Relaxed structures: In2HgTe2

In In2HgTe2, every In atom was replaced by Na, Cu, Au or Tl. Each began in the structure of In2HgTe2, and the atoms and the lattice relaxed within its symmetry.

In2HgTe2 (P21/m), relaxed in PBEsol (our DFT code):
{"group": "P2_1/m", "cell": {"a": 6.097, "b": 4.256, "c": 11.518, "beta": 96.25}, "sites": [["Hg", "2e", 0.1813, 0.75, 0.0448], ["In", "2e", 0.1936, 0.25, 0.2219], ["In", "2e", 0.2711, 0.25, 0.6158], ["Te", "2e", 0.233, 0.75, 0.4098], ["Te", "2e", 0.3103, 0.75, 0.7997]]}

In2HgTe2 (P21/m), relaxed in SG4 (VASP):
{"group": "P2_1/m", "cell": {"a": 6.067, "b": 4.234, "c": 11.489, "beta": 97.45}, "sites": [["Hg", "2e", 0.1857, 0.75, 0.047], ["In", "2e", 0.182, 0.25, 0.2245], ["In", "2e", 0.2744, 0.25, 0.6184], ["Te", "2e", 0.2321, 0.75, 0.4125], ["Te", "2e", 0.3207, 0.75, 0.8039]]}

In2HgTe2 (P21/m), relaxed in r2SCAN (our DFT code):
{"group": "P2_1/m", "cell": {"a": 6.157, "b": 4.31, "c": 11.76, "beta": 94.42}, "sites": [["Hg", "2e", 0.1913, 0.75, 0.0466], ["In", "2e", 0.2093, 0.25, 0.2231], ["In", "2e", 0.2656, 0.25, 0.614], ["Te", "2e", 0.2367, 0.75, 0.4077], ["Te", "2e", 0.2935, 0.75, 0.793]]}

In2HgTe2 (P21/m), relaxed in HSE06 (our DFT code):
{"group": "P2_1/m", "cell": {"a": 6.142, "b": 4.306, "c": 11.817, "beta": 94.02}, "sites": [["Hg", "2e", 0.198, 0.75, 0.0454], ["In", "2e", 0.2126, 0.25, 0.2257], ["In", "2e", 0.2642, 0.25, 0.6148], ["Te", "2e", 0.238, 0.75, 0.4079], ["Te", "2e", 0.2891, 0.75, 0.7919]]}

In2HgTe2 (P21/m), relaxed in LDA (CP2K):
{"group": "P2_1/m", "cell": {"a": 6.092, "b": 4.235, "c": 11.323, "beta": 96.54}, "sites": [["Hg", "2e", 0.173, 0.75, 0.0435], ["In", "2e", 0.1925, 0.25, 0.2189], ["In", "2e", 0.271, 0.25, 0.6145], ["Te", "2e", 0.2319, 0.75, 0.4094], ["Te", "2e", 0.3142, 0.75, 0.7992]]}

Na2HgTe2 (P21/m), unstable to distortion according to a learned potential, relaxed in SG4 (VASP):
{"group": "P2_1/m", "cell": {"a": 6.269, "b": 3.2, "c": 13.808, "beta": 98.89}, "sites": [["Hg", "2e", 0.2089, 0.75, 0.0064], ["Na", "2e", 0.1126, 0.25, 0.2061], ["Na", "2e", 0.2801, 0.25, 0.6006], ["Te", "2e", 0.2195, 0.75, 0.3971], ["Te", "2e", 0.3991, 0.75, 0.8247]]}

Na2HgTe2 (P21/m), unstable to distortion according to a learned potential, relaxed in r2SCAN (our DFT code):
{"group": "P2_1/m", "cell": {"a": 6.339, "b": 3.264, "c": 14.005, "beta": 98.58}, "sites": [["Hg", "2e", 0.206, 0.75, 0.0067], ["Na", "2e", 0.133, 0.25, 0.209], ["Na", "2e", 0.281, 0.25, 0.5971], ["Te", "2e", 0.2172, 0.75, 0.3972], ["Te", "2e", 0.3792, 0.75, 0.8209]]}

Na2HgTe2 (P21/m), unstable to distortion according to a learned potential, relaxed in HSE06 (our DFT code):
{"group": "P2_1/m", "cell": {"a": 6.305, "b": 3.245, "c": 14.171, "beta": 98.48}, "sites": [["Hg", "2e", 0.2021, 0.75, 0.0019], ["Na", "2e", 0.1307, 0.25, 0.212], ["Na", "2e", 0.2798, 0.25, 0.5963], ["Te", "2e", 0.2183, 0.75, 0.3978], ["Te", "2e", 0.3842, 0.75, 0.8233]]}

Cu2HgTe2 (started in Pmmn), relaxed in SG4 (VASP):
{"group": "P2_1/m", "cell": {"a": 5.342, "b": 3.845, "c": 10.31, "beta": 90.06}, "sites": [["Cu", "2e", 0.2491, 0.25, 0.2419], ["Cu", "2e", 0.2503, 0.25, 0.6075], ["Hg", "2e", 0.2494, 0.75, 0.0644], ["Te", "2e", 0.2497, 0.75, 0.4216], ["Te", "2e", 0.2508, 0.75, 0.7803]]}

Cu2HgTe2 (started in Pmmn), relaxed in r2SCAN (our DFT code):
{"group": "P2_1/m", "cell": {"a": 5.452, "b": 3.912, "c": 10.449, "beta": 90.02}, "sites": [["Cu", "2e", 0.25, 0.75, 0.3961], ["Cu", "2e", 0.2501, 0.75, 0.7618], ["Hg", "2e", 0.2501, 0.25, 0.9369], ["Te", "2e", 0.2499, 0.25, 0.2243], ["Te", "2e", 0.25, 0.25, 0.5821]]}

Au2HgTe2 (started in Pmmn), unstable to distortion according to a learned potential, relaxed in r2SCAN (our DFT code):
{"group": "P2_1/m", "cell": {"a": 5.755, "b": 4.093, "c": 10.922, "beta": 90.06}, "sites": [["Au", "2e", 0.2498, 0.75, 0.4015], ["Au", "2e", 0.2506, 0.75, 0.7772], ["Hg", "2e", 0.2507, 0.25, 0.9536], ["Te", "2e", 0.2494, 0.25, 0.2266], ["Te", "2e", 0.2502, 0.25, 0.583]]}

Au2HgTe2 (started in Pmmn), unstable to distortion according to a learned potential, relaxed in HSE06 (our DFT code):
{"group": "P2_1/m", "cell": {"a": 5.743, "b": 4.106, "c": 10.888, "beta": 90.03}, "sites": [["Au", "2e", 0.2499, 0.75, 0.4009], ["Au", "2e", 0.2505, 0.75, 0.7758], ["Hg", "2e", 0.2505, 0.25, 0.9546], ["Te", "2e", 0.2495, 0.25, 0.2282], ["Te", "2e", 0.2501, 0.25, 0.5811]]}

Tl2HgTe2 (P21/m), relaxed in SG4 (VASP):
{"group": "P2_1/m", "cell": {"a": 6.252, "b": 4.44, "c": 11.176, "beta": 97.55}, "sites": [["Hg", "2e", 0.1497, 0.25, 0.9647], ["Te", "2e", 0.1802, 0.75, 0.4232], ["Te", "2e", 0.3397, 0.75, 0.838], ["Tl", "2e", 0.1753, 0.25, 0.2369], ["Tl", "2e", 0.3333, 0.25, 0.6314]]}

Tl2HgTe2 (P21/m), relaxed in LDA (CP2K):
{"group": "P2_1/m", "cell": {"a": 6.274, "b": 4.38, "c": 11.281, "beta": 97.24}, "sites": [["Hg", "2e", 0.1457, 0.25, 0.9638], ["Te", "2e", 0.2115, 0.75, 0.4126], ["Te", "2e", 0.3237, 0.75, 0.8295], ["Tl", "2e", 0.194, 0.25, 0.2273], ["Tl", "2e", 0.2948, 0.25, 0.6232]]}

Na2HgTe2 (P21/m), held on the lattice of In2HgTe2, relaxed in PBEsol (our DFT code):
{"group": "P2_1/m", "cell": {"a": 6.097, "b": 4.256, "c": 11.516, "beta": 96.27}, "sites": [["Hg", "2e", 0.1966, 0.75, 0.0286], ["Na", "2e", 0.0238, 0.25, 0.2278], ["Na", "2e", 0.3826, 0.25, 0.6333], ["Te", "2e", 0.1368, 0.75, 0.4323], ["Te", "2e", 0.4962, 0.75, 0.8364]]}

Na2HgTe2 (P21/m), held on the lattice of In2HgTe2, relaxed in SG4 (VASP):
{"group": "P2_1/m", "cell": {"a": 6.066, "b": 4.236, "c": 11.482, "beta": 97.62}, "sites": [["Hg", "2e", 0.1946, 0.75, 0.0298], ["Na", "2e", 0.0291, 0.25, 0.2304], ["Na", "2e", 0.3844, 0.25, 0.6351], ["Te", "2e", 0.1398, 0.75, 0.4367], ["Te", "2e", 0.4928, 0.75, 0.8388]]}

Na2HgTe2 (P21/m), held on the lattice of In2HgTe2, relaxed in r2SCAN (our DFT code):
{"group": "P2_1/m", "cell": {"a": 6.156, "b": 4.311, "c": 11.758, "beta": 94.48}, "sites": [["Hg", "2e", 0.1992, 0.75, 0.0245], ["Na", "2e", 0.0242, 0.25, 0.2265], ["Na", "2e", 0.3781, 0.25, 0.6318], ["Te", "2e", 0.1354, 0.75, 0.428], ["Te", "2e", 0.4935, 0.75, 0.8296]]}

Na2HgTe2 (P21/m), held on the lattice of In2HgTe2, relaxed in HSE06 (our DFT code):
{"group": "P2_1/m", "cell": {"a": 6.141, "b": 4.308, "c": 11.812, "beta": 94.12}, "sites": [["Hg", "2e", 0.2084, 0.75, 0.0243], ["Na", "2e", 0.0193, 0.25, 0.2255], ["Na", "2e", 0.3891, 0.25, 0.6386], ["Te", "2e", 0.125, 0.75, 0.4306], ["Te", "2e", 0.4973, 0.75, 0.8304]]}
